YSc3Ge8 (C222)

This crystal was built from YSi2 (I41/amd) by replacing Si by Ge, then replacing 75% of the Y by Sc in an ordered pattern.

r2SCAN: meta-GGA DFT, gave the structure
HSE06: hybrid DFT, relaxed for itself
PBEsol: plane-wave DFT, relaxed for itself
MACE-MPA-0: machine-learned potential, relaxed for itself

Computing times, on virtual CPUs of a shared AMD EPYC server
Method | k-points | One run
r2SCAN | 6×6×6 | 3.4 min on 1 CPU
PBEsol | 6×6×6 | 2 min on 1 CPU
r2SCAN+SOC | 6×6×6 | 3.8 min on 4 CPUs
HISS | 6×6×6 | 3.1 min on 12 CPUs
HSE06 | 6×6×6 | 1.8 min on 12 CPUs
MACE-MPA-0 | n/a | under 1 s on 1 CPU
One run is the wall time to compute the 12-atom cell from scratch, at fixed geometry with those k-points, plus any analysis of its bands, orbitals and charges, which differs between methods.

A machine-learned potential finds that this structure, once disturbed, distorts and gains at least 48 meV per atom. HSE06 tends to make a metal's bands too wide and its moments too large, so a GGA is often nearer to measurement. The density of states is a broadened average over interpolated bands, and can be 20% or more from the value at the Fermi level itself.

data_YSc3Ge8
_symmetry_space_group_name_H-M 'C222'
_symmetry_Int_Tables_number 21
_cell_length_a 5.376
_cell_length_b 16.733
_cell_length_c 5.378
_cell_angle_alpha 90
_cell_angle_beta 90
_cell_angle_gamma 90
loop_
_atom_site_label
_atom_site_fract_x
_atom_site_fract_y
_atom_site_fract_z
Ge1 0 0.0783 0
Ge2 0 0.4216 0.5
Ge3 0.2502 0.6746 0.2498
Sc1 0.25 0.25 0.2503
Sc2 0 0 0.5
Y1 0 0.5 0

Property | r2SCAN | HSE06 | PBEsol | MACE-MPA-0
Formation energy (eV/atom) | −0.404 | −0.387 | −0.449 | −0.369
Volume per atom (Å³) | 20.16 | 20.17 | 19.71 | 20.42
Density of states within 0.4 eV of E_F (states/eV per atom) | 0.38 | 0.33 | 0.41 | n/a

It has no band gap in r2SCAN, and the states at the Fermi level are mainly Sc d and Ge p. It has none in HISS or HSE06 either.

At 0 K, MACE-MPA-0 finds it unstable against strain.